Relaxed structures: InGaAlP3

One point defect at a time was put into InGaAlP3: In-on-Al antisite (site 2 of 2); In-on-P antisite (next to 1 Al, 1 Ga and 2 In); In vacancy (site 1 of 2). The perfect cell has 24 atoms. Its lattice was held, and the atoms relaxed.

InGaAlP3 (Pm), relaxed in r2SCAN+SOC:
{"group": "Pm", "cell": {"a": 6.877, "b": 3.962, "c": 9.717, "beta": 90.06}, "sites": [["Al", "1a", 0.8396, 0, 0.6733], ["Al", "1b", 0.0031, 0.5, 0.0014], ["Ga", "1a", 0.1636, 0, 0.3338], ["Ga", "1b", 0.3273, 0.5, 0.6594], ["In", "1a", 0.4947, 0, 0.9921], ["In", "1b", 0.6686, 0.5, 0.3393], ["P", "1a", 0.1518, 0, 0.0887], ["P", "1a", 0.4983, 0, 0.7303], ["P", "1a", 0.8516, 0, 0.4313], ["P", "1b", 0.0032, 0.5, 0.7554], ["P", "1b", 0.3169, 0.5, 0.4155], ["P", "1b", 0.6811, 0.5, 0.0794]]}

A neutral In-on-Al antisite (site 2 of 2) in InGaAlP3 (Pm), 24-atom cell, relaxed in r2SCAN:
24
Lattice="0 7.9208 0 -6.8812 3.9604 -0.0055 0.0077 -3.9604 9.7136" pbc="T T T"
Al -6.848 3.95 0.039
Al -6.848 7.932 0.039
P -2.198 3.949 0.743
P -2.198 7.932 0.743
P -5.833 5.941 0.867
P -5.826 9.901 0.884
Ga -5.753 5.941 3.247
Ga -5.738 9.901 3.234
In -2.291 0.023 3.262
In -2.291 3.937 3.262
P -4.699 3.958 4.037
P -4.699 7.923 4.037
P -1.031 5.941 4.052
P -1.02 1.98 4.195
Ga -4.625 3.959 6.399
Ga -4.625 7.923 6.399
Al -1.098 1.98 6.547
In -1.091 -1.98 6.552
P -3.449 1.98 7.091
P -3.549 5.941 7.112
P -6.793 4.052 7.385
P -6.793 7.829 7.385
In -3.469 1.98 9.635
In -3.489 5.941 9.628

A neutral In-on-Al antisite (site 2 of 2) in InGaAlP3 (Pm), 24-atom cell, relaxed in PBEsol:
24
Lattice="0 7.9025 0 -6.8568 3.9512 -0.0015 0.0021 -3.9512 9.6836" pbc="T T T"
Al -6.823 3.942 0.043
Al -6.823 7.912 0.043
P -2.196 3.939 0.742
P -2.196 7.915 0.742
P -5.809 5.927 0.87
P -5.806 9.878 0.886
Ga -5.716 1.976 3.229
Ga -5.731 5.927 3.24
In -2.284 0.023 3.254
In -2.284 3.928 3.254
P -4.683 3.949 4.026
P -1.03 5.927 4.042
P -4.683 7.904 4.026
P -1.019 1.976 4.18
Ga -4.611 3.949 6.381
Ga -4.611 7.905 6.381
In -1.09 -1.976 6.535
Al -1.101 1.976 6.529
P -3.445 1.976 7.071
P -3.539 5.927 7.092
P -6.771 4.041 7.364
P -6.771 7.812 7.364
In -3.463 1.976 9.605
In -3.486 5.927 9.598

A neutral In-on-Al antisite (site 2 of 2) in InGaAlP3 (Pm), 24-atom cell, relaxed in r2SCAN+SOC:
24
Lattice="0 7.924 0 -6.8771 3.962 0.0038 -0.0054 -3.962 9.7169" pbc="T T T"
Al -6.844 3.951 0.048
Al -6.844 7.935 0.048
P -2.197 3.951 0.747
P -2.197 7.935 0.747
P -5.829 5.943 0.875
P -5.822 9.905 0.891
Ga -5.739 9.905 3.242
In -2.295 0.023 3.266
In -2.295 3.939 3.266
Ga -5.755 5.943 3.256
P -4.702 3.96 4.045
P -4.702 7.926 4.045
P -1.036 5.943 4.054
P -1.026 1.981 4.197
Ga -4.631 3.96 6.408
Ga -4.631 7.926 6.408
Al -1.106 1.981 6.55
In -1.099 -1.981 6.555
P -3.456 1.981 7.1
P -3.555 5.943 7.12
P -6.799 4.053 7.396
P -6.799 7.833 7.396
In -3.48 1.981 9.643
In -3.499 5.943 9.636

A neutral In-on-P antisite (next to 1 Al, 1 Ga and 2 In) in InGaAlP3 (Pm), 24-atom cell, relaxed in r2SCAN:
24
Lattice="0 7.9208 0 -6.8812 3.9604 -0.0055 0.0077 -3.9604 9.7136" pbc="T T T"
Al -6.851 3.944 0.053
Al -6.851 7.938 0.053
P -2.223 3.925 0.682
P -2.223 7.957 0.682
P -5.801 9.901 0.845
P -5.841 5.941 0.866
Ga -5.542 1.98 3.118
In -2.351 3.958 3.178
Ga -5.813 5.941 3.233
In -2.351 7.923 3.178
P -4.736 3.974 4.039
P -4.736 7.907 4.039
P -1.083 1.98 4.171
In -0.914 5.941 4.349
Ga -4.626 3.95 6.407
Ga -4.626 7.931 6.407
Al -1.112 1.98 6.542
Al -1.044 -1.98 6.855
P -3.449 5.941 7.023
P -3.456 1.98 7.084
P -6.817 4.019 7.416
P -6.817 7.862 7.416
In -3.509 5.941 9.514
In -3.478 1.98 9.625

A neutral In-on-P antisite (next to 1 Al, 1 Ga and 2 In) in InGaAlP3 (Pm), 24-atom cell, relaxed in PBEsol:
24
Lattice="0 7.9025 0 -6.8568 3.9512 -0.0015 0.0021 -3.9512 9.6836" pbc="T T T"
Al -6.829 3.933 0.061
Al -6.829 7.92 0.061
P -2.225 3.911 0.68
P -2.225 7.942 0.68
P -5.819 5.927 0.864
P -5.78 9.878 0.851
Ga -5.506 1.976 3.114
In -2.342 3.965 3.17
Ga -5.801 5.927 3.224
In -2.342 7.888 3.17
P -4.721 3.972 4.029
P -4.721 7.882 4.029
P -1.095 1.976 4.148
In -0.893 5.927 4.356
Ga -4.614 3.939 6.387
Ga -4.614 7.914 6.387
Al -1.117 1.976 6.515
Al -1.039 -1.976 6.865
P -3.439 5.927 6.985
P -3.453 1.976 7.063
P -6.792 4.019 7.397
P -6.792 7.835 7.397
In -3.512 5.927 9.471
In -3.471 1.976 9.594

A neutral In-on-P antisite (next to 1 Al, 1 Ga and 2 In) in InGaAlP3 (Pm), 24-atom cell, relaxed in r2SCAN+SOC:
24
Lattice="0 7.924 0 -6.8771 3.962 0.0038 -0.0054 -3.962 9.7169" pbc="T T T"
Al -6.846 3.946 0.061
Al -6.846 7.94 0.061
P -2.221 3.928 0.688
P -2.221 7.958 0.688
P -5.837 5.943 0.874
P -5.797 9.905 0.851
Ga -5.551 1.981 3.126
In -2.353 3.955 3.183
Ga -5.808 5.943 3.241
In -2.353 7.931 3.183
P -4.735 3.975 4.046
P -4.735 7.911 4.046
P -1.083 1.981 4.174
In -0.92 5.943 4.349
Ga -4.634 3.951 6.416
Ga -4.634 7.935 6.416
Al -1.121 1.981 6.546
Al -1.061 -1.981 6.853
P -3.462 5.943 7.036
P -3.464 1.981 7.092
P -6.825 4.018 7.426
P -6.825 7.868 7.426
In -3.518 5.943 9.526
In -3.489 1.981 9.633

A neutral In vacancy (site 1 of 2) in InGaAlP3 (Pm), 24-atom cell, relaxed in r2SCAN:
23
Lattice="0 7.9208 0 -6.8812 3.9604 -0.0055 0.0077 -3.9604 9.7136" pbc="T T T"
P -2.232 3.767 0.688
P -2.232 8.115 0.688
P -5.756 5.941 0.871
P -6.075 9.901 0.928
In -2.279 0.034 3.207
In -2.279 3.926 3.207
Ga -5.737 5.941 3.258
Ga -5.793 9.901 3.265
P -4.685 3.953 4.046
P -4.685 7.928 4.046
P -1.009 1.98 4.189
P -1.091 5.941 4.193
Ga -4.575 3.983 6.445
Ga -4.575 7.898 6.445
Al -1.082 1.98 6.547
Al -1.114 -1.98 6.576
P -3.421 1.98 7.106
P -3.424 5.941 7.156
P -6.827 3.955 7.319
P -6.827 7.926 7.319
Al -6.852 0.065 9.705
In -3.368 1.98 9.659
Al -6.852 3.896 9.705

A neutral In vacancy (site 1 of 2) in InGaAlP3 (Pm), 24-atom cell, relaxed in PBEsol:
23
Lattice="0 7.9025 0 -6.8568 3.9512 -0.0015 0.0021 -3.9512 9.6836" pbc="T T T"
Al -6.854 4.013 0.013
Al -6.854 7.841 0.013
P -2.276 3.676 0.649
P -2.276 8.178 0.649
P -5.729 5.927 0.877
P -6.007 9.878 0.918
In -2.274 0.042 3.165
In -2.274 3.909 3.165
Ga -5.713 5.927 3.255
Ga -5.764 9.878 3.256
P -4.66 3.945 4.048
P -4.66 7.909 4.048
P -1.011 1.976 4.173
P -1.101 5.927 4.152
Ga -4.553 3.977 6.444
Ga -4.553 7.876 6.444
Al -1.107 -1.976 6.547
Al -1.082 1.976 6.533
P -3.412 1.976 7.103
P -3.405 5.927 7.182
P -6.801 3.946 7.304
P -6.801 7.908 7.304
In -3.341 1.976 9.655

A neutral In vacancy (site 1 of 2) in InGaAlP3 (Pm), 24-atom cell, relaxed in r2SCAN+SOC:
23
Lattice="0 7.924 0 -6.8771 3.962 0.0038 -0.0054 -3.962 9.7169" pbc="T T T"
P -2.23 3.771 0.692
P -2.23 8.115 0.692
P -5.752 5.943 0.879
P -6.076 9.905 0.938
In -2.284 0.034 3.211
In -2.284 3.928 3.211
Ga -5.738 5.943 3.267
Ga -5.796 9.905 3.275
P -4.688 3.954 4.055
P -4.688 7.932 4.055
P -1.014 1.981 4.191
P -1.098 5.943 4.195
Al -1.089 1.981 6.55
Ga -4.58 3.985 6.454
Ga -4.58 7.901 6.454
Al -1.122 -1.981 6.578
P -3.427 1.981 7.113
P -3.43 5.943 7.164
P -6.832 3.957 7.33
P -6.832 7.929 7.33
Al -6.86 0.065 9.716
In -3.38 1.981 9.666
Al -6.86 3.897 9.716
